Relaxed structures: MgAgCu2

In MgAgCu2, every Ag atom was replaced by Rh, Cd or Au. Each began in the structure of MgAgCu2, and the atoms and the lattice relaxed within its symmetry.

MgAgCu2 (I4/mmm), relaxed in SG4 (VASP):
{"group": "I4/mmm", "cell": {"a": 3.858, "c": 7.671}, "sites": [["Ag", "2b", 0, 0, 0.5], ["Cu", "4d", 0, 0.5, 0.25], ["Mg", "2a", 0, 0, 0]]}

MgAgCu2 (I4/mmm), relaxed in LDA (VASP):
{"group": "I4/mmm", "cell": {"a": 3.807, "c": 7.561}, "sites": [["Ag", "2b", 0, 0, 0.5], ["Cu", "4d", 0, 0.5, 0.25], ["Mg", "2a", 0, 0, 0]]}

MgAgCu2 (I4/mmm), relaxed in TPSS (VASP):
{"group": "I4/mmm", "cell": {"a": 3.879, "c": 7.725}, "sites": [["Ag", "2b", 0, 0, 0.5], ["Cu", "4d", 0, 0.5, 0.25], ["Mg", "2a", 0, 0, 0]]}

MgAgCu2 (I4/mmm), relaxed in HSE06 (our DFT code):
{"group": "I4/mmm", "cell": {"a": 3.949, "c": 7.702}, "sites": [["Ag", "2b", 0, 0, 0.5], ["Cu", "4d", 0, 0.5, 0.25], ["Mg", "2a", 0, 0, 0]]}

MgAgCu2 (I4/mmm), relaxed in HISS+SOC (our DFT code):
{"group": "I4/mmm", "cell": {"a": 3.953, "c": 7.684}, "sites": [["Ag", "2b", 0, 0, 0.5], ["Cu", "4d", 0, 0.5, 0.25], ["Mg", "2a", 0, 0, 0]]}

MgRhCu2 (I4/mmm), relaxed in PBEsol (our DFT code):
{"group": "I4/mmm", "cell": {"a": 3.865, "c": 7.087}, "sites": [["Cu", "4d", 0, 0.5, 0.25], ["Mg", "2a", 0, 0, 0], ["Rh", "2b", 0, 0, 0.5]]}

MgRhCu2 (I4/mmm), relaxed in SG4 (VASP):
{"group": "I4/mmm", "cell": {"a": 3.878, "c": 7.064}, "sites": [["Cu", "4d", 0, 0.5, 0.25], ["Mg", "2a", 0, 0, 0], ["Rh", "2b", 0, 0, 0.5]]}

MgRhCu2 (I4/mmm), relaxed in LDA (VASP):
{"group": "I4/mmm", "cell": {"a": 3.851, "c": 6.926}, "sites": [["Cu", "4d", 0, 0.5, 0.25], ["Mg", "2a", 0, 0, 0], ["Rh", "2b", 0, 0, 0.5]]}

MgRhCu2 (I4/mmm), relaxed in TPSS (VASP):
{"group": "I4/mmm", "cell": {"a": 3.858, "c": 7.252}, "sites": [["Cu", "4d", 0, 0.5, 0.25], ["Mg", "2a", 0, 0, 0], ["Rh", "2b", 0, 0, 0.5]]}

MgRhCu2 (I4/mmm), relaxed in HSE06 (our DFT code):
{"group": "I4/mmm", "cell": {"a": 3.828, "c": 7.451}, "sites": [["Cu", "4d", 0, 0.5, 0.25], ["Mg", "2a", 0, 0, 0], ["Rh", "2b", 0, 0, 0.5]]}

MgRhCu2 (I4/mmm), relaxed in HISS+SOC (our DFT code):
{"group": "I4/mmm", "cell": {"a": 3.791, "c": 7.566}, "sites": [["Cu", "4d", 0, 0.5, 0.25], ["Mg", "2a", 0, 0, 0], ["Rh", "2b", 0, 0, 0.5]]}

MgCdCu2 (Fm-3m), relaxed in SG4 (VASP):
{"group": "Fm-3m", "cell": {"a": 6.236}, "sites": [["Cd", "4b", 0, 0, 0.5], ["Cu", "8c", 0.25, 0.25, 0.25], ["Mg", "4a", 0, 0, 0]]}

MgCdCu2 (Fm-3m), relaxed in LDA (VASP):
{"group": "Fm-3m", "cell": {"a": 6.148}, "sites": [["Cd", "4b", 0, 0, 0.5], ["Cu", "8c", 0.25, 0.25, 0.25], ["Mg", "4a", 0, 0, 0]]}

MgCdCu2 (Fm-3m), relaxed in TPSS (VASP):
{"group": "Fm-3m", "cell": {"a": 6.271}, "sites": [["Cd", "4b", 0, 0, 0.5], ["Cu", "8c", 0.25, 0.25, 0.25], ["Mg", "4a", 0, 0, 0]]}

MgAuCu2 (I4/mmm), relaxed in SG4 (VASP):
{"group": "I4/mmm", "cell": {"a": 3.86, "c": 7.611}, "sites": [["Au", "2b", 0, 0, 0.5], ["Cu", "4d", 0, 0.5, 0.25], ["Mg", "2a", 0, 0, 0]]}

MgAuCu2 (I4/mmm), relaxed in LDA (VASP):
{"group": "I4/mmm", "cell": {"a": 3.821, "c": 7.518}, "sites": [["Au", "2b", 0, 0, 0.5], ["Cu", "4d", 0, 0.5, 0.25], ["Mg", "2a", 0, 0, 0]]}

MgAuCu2 (I4/mmm), relaxed in TPSS (VASP):
{"group": "I4/mmm", "cell": {"a": 3.87, "c": 7.738}, "sites": [["Au", "2b", 0, 0, 0.5], ["Cu", "4d", 0, 0.5, 0.25], ["Mg", "2a", 0, 0, 0]]}

MgAuCu2 (I4/mmm), relaxed in HISS+SOC (our DFT code):
{"group": "I4/mmm", "cell": {"a": 3.909, "c": 7.679}, "sites": [["Au", "2b", 0, 0, 0.5], ["Cu", "4d", 0, 0.5, 0.25], ["Mg", "2a", 0, 0, 0]]}

MgCdCu2 (I4/mmm), held on the lattice of MgAgCu2, relaxed in r2SCAN (our DFT code):
{"group": "I4/mmm", "cell": {"a": 3.87, "c": 7.718}, "sites": [["Cd", "2b", 0, 0, 0.5], ["Cu", "4d", 0, 0.5, 0.25], ["Mg", "2a", 0, 0, 0]]}

MgCdCu2 (I4/mmm), held on the lattice of MgAgCu2, relaxed in PBEsol (our DFT code):
{"group": "I4/mmm", "cell": {"a": 3.851, "c": 7.667}, "sites": [["Cd", "2b", 0, 0, 0.5], ["Cu", "4d", 0, 0.5, 0.25], ["Mg", "2a", 0, 0, 0]]}

MgCdCu2 (I4/mmm), held on the lattice of MgAgCu2, relaxed in SG4 (VASP):
{"group": "I4/mmm", "cell": {"a": 3.858, "c": 7.671}, "sites": [["Cd", "2b", 0, 0, 0.5], ["Cu", "4d", 0, 0.5, 0.25], ["Mg", "2a", 0, 0, 0]]}

MgCdCu2 (I4/mmm), held on the lattice of MgAgCu2, relaxed in LDA (VASP):
{"group": "I4/mmm", "cell": {"a": 3.807, "c": 7.561}, "sites": [["Cd", "2b", 0, 0, 0.5], ["Cu", "4d", 0, 0.5, 0.25], ["Mg", "2a", 0, 0, 0]]}

MgCdCu2 (I4/mmm), held on the lattice of MgAgCu2, relaxed in TPSS (VASP):
{"group": "I4/mmm", "cell": {"a": 3.879, "c": 7.725}, "sites": [["Cd", "2b", 0, 0, 0.5], ["Cu", "4d", 0, 0.5, 0.25], ["Mg", "2a", 0, 0, 0]]}

MgCdCu2 (I4/mmm), held on the lattice of MgAgCu2, relaxed in HSE06 (our DFT code):
{"group": "I4/mmm", "cell": {"a": 3.95, "c": 7.698}, "sites": [["Cd", "2b", 0, 0, 0.5], ["Cu", "4d", 0, 0.5, 0.25], ["Mg", "2a", 0, 0, 0]]}

MgCdCu2 (I4/mmm), held on the lattice of MgAgCu2, relaxed in HISS+SOC (our DFT code):
{"group": "I4/mmm", "cell": {"a": 3.952, "c": 7.688}, "sites": [["Cd", "2b", 0, 0, 0.5], ["Cu", "4d", 0, 0.5, 0.25], ["Mg", "2a", 0, 0, 0]]}
